Relaxed structures: Rh3Sn

Films of Rh3Sn with (111) faces were cut to different thicknesses. Each has the bulk's composition, and bare surfaces. The in-plane lattice was held at the bulk's, and all atoms relaxed.

Rh3Sn (Pm-3m), relaxed in PBEsol (our DFT code):
{"group": "Pm-3m", "cell": {"a": 3.904}, "sites": [["Rh", "3c", 0, 0.5, 0.5], ["Sn", "1a", 0, 0, 0]]}

Rh3Sn (Pm-3m), relaxed in SCAN+rVV10 (VASP):
{"group": "Pm-3m", "cell": {"a": 3.906}, "sites": [["Rh", "3c", 0, 0.5, 0.5], ["Sn", "1a", 0, 0, 0]]}

The (111) surface of Rh3Sn (Pm-3m), 4.5 Å film, relaxed in r2SCAN (our DFT code):
8
Lattice="5.5486 0 0 -2.7743 4.8052 0 0 0 15.2542" pbc="T T F"
Sn 2.774 1.602 6.268
Rh 0 1.659 6.623
Rh -1.337 3.976 6.623
Rh 1.337 3.976 6.623
Rh 1.437 0.83 8.631
Rh 4.112 0.83 8.631
Rh 2.774 3.146 8.631
Sn 0 3.203 8.987

The (111) surface of Rh3Sn (Pm-3m), 4.5 Å film, relaxed in PBEsol (our DFT code):
8
Lattice="5.5217 0 0 -2.7609 4.7819 0 0 0 15.2542" pbc="T T F"
Sn 2.761 1.594 6.269
Rh 0 1.648 6.625
Rh -1.334 3.958 6.625
Rh 1.334 3.958 6.625
Rh 1.427 0.824 8.63
Rh 4.095 0.824 8.63
Rh 2.761 3.134 8.63
Sn 0 3.188 8.985

The (111) surface of Rh3Sn (Pm-3m), 4.5 Å film, relaxed in SCAN+rVV10 (VASP):
8
Lattice="5.5243 0 0 -2.7621 4.7842 0 0 0 15.2542" pbc="T T F"
Sn 2.762 1.595 6.263
Rh 0 1.653 6.629
Rh -1.331 3.958 6.629
Rh 1.331 3.958 6.629
Rh 1.431 0.826 8.625
Rh 4.093 0.826 8.625
Rh 2.762 3.131 8.625
Sn 0 3.189 8.991

The (111) surface of Rh3Sn (Pm-3m), 6.8 Å film, relaxed in r2SCAN (our DFT code):
12
Lattice="5.5486 0 0 -2.7743 4.8052 0 0 0 17.5085" pbc="T T F"
Sn 2.774 1.602 6.417
Rh 0 1.589 6.609
Rh -1.398 4.011 6.609
Rh 1.398 4.011 6.609
Rh 1.387 0.801 8.754
Rh 4.161 0.801 8.754
Sn 0 3.203 8.754
Rh 2.774 3.203 8.754
Rh 2.774 0.013 10.899
Rh 1.398 2.396 10.899
Rh 4.15 2.396 10.899
Sn 0 0 11.092

The (111) surface of Rh3Sn (Pm-3m), 6.8 Å film, relaxed in PBEsol (our DFT code):
12
Lattice="5.5217 0 0 -2.7609 4.7819 0 0 0 17.5085" pbc="T T F"
Sn 2.761 1.594 6.417
Rh 0 1.58 6.614
Rh -1.393 3.992 6.614
Rh 1.393 3.992 6.614
Rh 1.38 0.797 8.754
Rh 4.141 0.797 8.754
Sn 0 3.188 8.754
Rh 2.761 3.188 8.754
Rh 2.761 0.014 10.894
Rh 1.393 2.384 10.894
Rh 4.129 2.384 10.894
Sn 0 0 11.091

The (111) surface of Rh3Sn (Pm-3m), 6.8 Å film, relaxed in SCAN+rVV10 (VASP):
12
Lattice="5.5243 0 0 -2.7621 4.7842 0 0 0 17.5085" pbc="T T F"
Sn 2.762 1.595 6.419
Rh 0 1.577 6.615
Rh -1.396 3.996 6.615
Rh 1.396 3.996 6.615
Rh 1.381 0.797 8.754
Rh 4.143 0.797 8.754
Sn 0 3.189 8.754
Rh 2.762 3.189 8.754
Rh 2.762 0.018 10.894
Rh 1.396 2.383 10.894
Rh 4.128 2.383 10.894
Sn 0 0 11.089

The (111) surface of Rh3Sn (Pm-3m), 9.0 Å film, relaxed in r2SCAN (our DFT code):
16
Lattice="5.5486 0 0 -2.7743 4.8052 0 0 0 19.7627" pbc="T T F"
Sn 2.774 1.602 6.396
Rh 0 1.604 6.597
Rh -1.385 4.003 6.597
Rh 1.385 4.003 6.597
Rh 1.409 0.813 8.754
Rh 4.14 0.813 8.754
Sn 0 3.203 8.803
Rh 2.774 3.179 8.754
Sn 0 0 10.96
Rh 2.774 0.025 11.009
Rh 1.409 2.39 11.009
Rh 4.14 2.39 11.009
Rh 0 1.599 13.166
Rh -1.389 4.006 13.166
Rh 1.389 4.006 13.166
Sn 2.774 1.602 13.367

The (111) surface of Rh3Sn (Pm-3m), 9.0 Å film, relaxed in PBEsol (our DFT code):
16
Lattice="5.5217 0 0 -2.7609 4.7819 0 0 0 19.7627" pbc="T T F"
Sn 2.761 1.594 6.401
Rh 0 1.592 6.611
Rh -1.382 3.986 6.611
Rh 1.382 3.986 6.611
Rh 1.402 0.81 8.76
Rh 4.119 0.81 8.76
Sn 0 3.188 8.807
Rh 2.761 3.163 8.76
Sn 0 0 10.955
Rh 2.761 0.025 11.002
Rh 1.402 2.378 11.002
Rh 4.119 2.378 11.002
Rh 0 1.596 13.152
Rh -1.379 3.984 13.152
Rh 1.379 3.984 13.152
Sn 2.761 1.594 13.361

The (111) surface of Rh3Sn (Pm-3m), 9.0 Å film, relaxed in SCAN+rVV10 (VASP):
16
Lattice="5.5243 0 0 -2.7621 4.7842 0 0 0 19.7627" pbc="T T F"
Sn 2.762 1.595 6.406
Rh 0 1.597 6.612
Rh -1.379 3.986 6.612
Rh 1.379 3.986 6.612
Rh 1.407 0.812 8.755
Rh 4.117 0.812 8.755
Sn 0 3.189 8.819
Rh 2.762 3.159 8.755
Sn 0 0 10.944
Rh 2.762 0.03 11.008
Rh 1.407 2.377 11.008
Rh 4.117 2.377 11.008
Rh 0 1.593 13.15
Rh -1.383 3.988 13.15
Rh 1.383 3.988 13.15
Sn 2.762 1.595 13.356

The (111) surface of Rh3Sn (Pm-3m), 11.3 Å film, relaxed in r2SCAN (our DFT code):
20
Lattice="5.5486 0 0 -2.7743 4.8052 0 0 0 22.017" pbc="T T F"
Sn 2.774 1.602 6.387
Rh 0 1.608 6.591
Rh -1.382 4.001 6.591
Rh 1.382 4.001 6.591
Rh 1.409 0.814 8.734
Rh 4.139 0.814 8.734
Rh 2.774 3.178 8.734
Sn 0 3.203 8.796
Sn 0 0 11.008
Rh 2.774 0 11.008
Rh -1.387 2.403 11.008
Rh 1.387 2.403 11.008
Sn 2.774 1.602 13.221
Rh 0 1.627 13.283
Rh -1.365 3.992 13.283
Rh 1.365 3.992 13.283
Rh 1.392 0.804 15.426
Rh 4.156 0.804 15.426
Rh 2.774 3.198 15.426
Sn 0 3.203 15.63

The (111) surface of Rh3Sn (Pm-3m), 11.3 Å film, relaxed in PBEsol (our DFT code):
20
Lattice="5.5217 0 0 -2.7609 4.7819 0 0 0 22.017" pbc="T T F"
Sn 2.761 1.594 6.402
Rh 0 1.595 6.61
Rh -1.379 3.984 6.61
Rh 1.379 3.984 6.61
Rh 1.403 0.81 8.749
Rh 4.119 0.81 8.749
Rh 2.761 3.162 8.749
Sn 0 3.188 8.804
Sn 0 0 11.008
Rh 2.761 0 11.008
Rh -1.38 2.391 11.008
Rh 1.38 2.391 11.008
Sn 2.761 1.594 13.213
Rh 0 1.62 13.268
Rh -1.358 3.972 13.268
Rh 1.358 3.972 13.268
Rh 1.382 0.798 15.407
Rh 4.14 0.798 15.407
Rh 2.761 3.187 15.407
Sn 0 3.188 15.615

The (111) surface of Rh3Sn (Pm-3m), 11.3 Å film, relaxed in SCAN+rVV10 (VASP):
20
Lattice="5.5243 0 0 -2.7621 4.7842 0 0 0 22.017" pbc="T T F"
Sn 2.762 1.595 6.422
Rh 0 1.597 6.628
Rh -1.379 3.986 6.628
Rh 1.379 3.986 6.628
Rh 1.408 0.813 8.759
Rh 4.117 0.813 8.759
Sn 0 3.189 8.816
Rh 2.762 3.159 8.759
Sn 0 0 11.008
Rh 2.762 0 11.008
Rh -1.381 2.392 11.008
Rh 1.381 2.392 11.008
Sn 2.762 1.595 13.201
Rh 0 1.625 13.257
Rh -1.355 3.971 13.257
Rh 1.355 3.971 13.257
Rh 1.383 0.799 15.389
Rh 4.141 0.799 15.389
Rh 2.762 3.187 15.389
Sn 0 3.189 15.595
